Relaxed structures: Ni3Pb2S2

In strained Ni3Pb2S2, one Pb atom in 8 (site 2 of 2) was replaced by Sn or Sb. All runs used one cell of 28 atoms, in which the atoms and the lattice normal to the strained plane relaxed.

Ni3Pb2S2 (R-3m), under -1.5% of biaxial strain in the (0001) plane, relaxed in PBEsol (VASP):
{"group": "R-3m", "cell": {"a": 5.467, "c": 13.701}, "sites": [["Ni", "9d", 0, 0.5, 0.5], ["Pb", "3a", 0, 0, 0], ["Pb", "3b", 0, 0, 0.5], ["S", "6c", 0, 0, 0.2748]]}

Ni3Pb2S2 (R-3m), under -1.5% of biaxial strain in the (0001) plane, relaxed in rSCAN (VASP):
{"group": "R-3m", "cell": {"a": 5.467, "c": 13.885}, "sites": [["Ni", "9d", 0, 0.5, 0.5], ["Pb", "3a", 0, 0, 0], ["Pb", "3b", 0, 0, 0.5], ["S", "6c", 0, 0, 0.2738]]}

Sn substituting for Pb (site 2 of 2) in Ni3Pb2S2 (R-3m), under -1.5% of biaxial strain in the (0001) plane, 1 in 8, spin-polarized, relaxed in PBEsol (VASP):
{"group": "R-3m", "cell": {"a": 10.934, "c": 13.566}, "sites": [["Ni", "18g", 0, 0.2499, 0.5], ["Ni", "18h", 0.0813, 0.1625, 0.1593], ["Pb", "3b", 0, 0, 0.5], ["Pb", "9d", 0, 0.5, 0.5], ["Pb", "9e", 0, 0.5, 0], ["S", "6c", 0, 0, 0.2729], ["S", "18h", 0.002, 0.501, 0.2766], ["Sn", "3a", 0, 0, 0]]}

Sn substituting for Pb (site 2 of 2) in Ni3Pb2S2 (R-3m), under -1.5% of biaxial strain in the (0001) plane, 1 in 8, spin-polarized, relaxed in rSCAN (VASP) (doubtful):
{"group": "R-3m", "cell": {"a": 10.934, "c": 13.743}, "sites": [["Ni", "18g", 0, 0.2494, 0.5], ["Ni", "18h", 0.0813, 0.1626, 0.1577], ["Pb", "3b", 0, 0, 0.5], ["Pb", "9d", 0, 0.5, 0.5], ["Pb", "9e", 0, 0.5, 0], ["S", "6c", 0, 0, 0.2706], ["S", "18h", 0.0031, 0.5016, 0.2761], ["Sn", "3a", 0, 0, 0]]}

Sb substituting for Pb (site 2 of 2) in Ni3Pb2S2 (R-3m), under -1.5% of biaxial strain in the (0001) plane, 1 in 8, relaxed in PBEsol (VASP):
{"group": "R-3m", "cell": {"a": 10.934, "c": 13.562}, "sites": [["Ni", "18g", 0, 0.2502, 0.5], ["Ni", "18h", 0.0817, 0.1633, 0.1564], ["Pb", "3b", 0, 0, 0.5], ["Pb", "9d", 0, 0.5, 0.5], ["Pb", "9e", 0, 0.5, 0], ["S", "6c", 0, 0, 0.2708], ["S", "18h", 0.0047, 0.5024, 0.2772], ["Sb", "3a", 0, 0, 0]]}

Sb substituting for Pb (site 2 of 2) in Ni3Pb2S2 (R-3m), under -1.5% of biaxial strain in the (0001) plane, 1 in 8, relaxed in rSCAN (VASP):
{"group": "R-3m", "cell": {"a": 10.934, "c": 13.742}, "sites": [["Ni", "18g", 0, 0.2492, 0.5], ["Ni", "18h", 0.0819, 0.1639, 0.1537], ["Pb", "3b", 0, 0, 0.5], ["Pb", "9d", 0, 0.5, 0.5], ["Pb", "9e", 0, 0.5, 0], ["S", "6c", 0, 0, 0.2673], ["S", "18h", 0.0069, 0.5034, 0.2769], ["Sb", "3a", 0, 0, 0]]}
